Relaxed structures: HfZrSi2O8

One point defect at a time was put into HfZrSi2O8: O vacancy (site 1 of 2); Si vacancy (site 2 of 2); Zr-on-Si antisite (site 2 of 2). The perfect cell has 36 atoms. Its lattice was held, and the atoms relaxed.

A neutral O vacancy (site 1 of 2) in HfZrSi2O8 (I-4m2), 36-atom cell, relaxed in PBE (VASP):
35
Lattice="0 6.6488 0 6.6488 0 0 3.3244 -3.3244 -9.0267" pbc="T T T"
O 5.438 3.345 -8.634
O 7.86 3.345 -8.634
O 5.421 -0.032 -7.961
O 7.876 -0.032 -7.961
Hf 3.324 0.009 -7.526
Si 6.649 3.332 -7.525
O 3.324 -2.079 -7.092
O 3.324 2.111 -7.112
O 6.649 -2.109 -6.421
O 6.649 2.11 -6.439
Zr 6.649 0.006 -6.059
Si 3.324 3.334 -6.017
O 2.105 0.051 -5.588
O 4.544 0.051 -5.588
O 2.093 3.324 -4.933
O 4.555 3.324 -4.933
Si 3.324 0.055 -4.489
Hf 6.649 3.322 -4.514
O 6.649 -1.237 -4.085
O 6.649 1.239 -4.091
O 3.324 -1.192 -3.417
O 3.324 1.238 -3.321
Si 6.649 0.004 -3.015
Zr 3.324 3.361 -3.007
O 1.225 3.314 -2.587
O 5.423 3.314 -2.587
O 1.234 0.009 -1.923
O 5.415 0.009 -1.923
Hf 3.324 -0.066 -1.484
Si 6.649 3.326 -1.498
O 3.324 4.52 -1.087
O 6.649 2.104 -0.409
O 6.649 4.552 -0.413
Si 3.324 3.131 -0.098
Zr 0 0.007 -0.001

A neutral Si vacancy (site 2 of 2) in HfZrSi2O8 (I-4m2), 36-atom cell, spin-polarized, relaxed in PBE (VASP):
{"group": "I-4m2", "cell": {"a": 6.649, "c": 18.053}, "sites": [["Hf", "2c", 0, 0.5, 0.25], ["Hf", "4f", 0, 0.5, 0.5819], ["O", "8i", 0, 0.1849, 0.8934], ["O", "8i", 0, 0.1863, 0.2264], ["O", "8i", 0, 0.1869, 0.5656], ["O", "8i", 0, 0.3158, 0.6895], ["O", "8i", 0, 0.3167, 0.0222], ["O", "8i", 0, 0.3175, 0.3564], ["Si", "2d", 0, 0.5, 0.75], ["Si", "4e", 0, 0, 0.1671], ["Si", "4f", 0, 0.5, 0.0828], ["Zr", "2a", 0, 0, 0], ["Zr", "4e", 0, 0, 0.3361]]}

A neutral Zr-on-Si antisite (site 2 of 2) in HfZrSi2O8 (I-4m2), 36-atom cell, relaxed in PBE (VASP):
{"group": "I-4m2", "cell": {"a": 6.649, "c": 18.053}, "sites": [["Hf", "2c", 0, 0.5, 0.25], ["Hf", "4f", 0, 0.5, 0.5908], ["O", "8i", 0, 0.1848, 0.8928], ["O", "8i", 0, 0.1863, 0.2257], ["O", "8i", 0, 0.2017, 0.5734], ["O", "8i", 0, 0.3146, 0.6933], ["O", "8i", 0, 0.3165, 0.0227], ["O", "8i", 0, 0.3165, 0.3559], ["Si", "2d", 0, 0.5, 0.75], ["Si", "4e", 0, 0, 0.1662], ["Si", "4f", 0, 0.5, 0.0833], ["Zr", "2a", 0, 0, 0], ["Zr", "2b", 0, 0, 0.5], ["Zr", "4e", 0, 0, 0.3286]]}
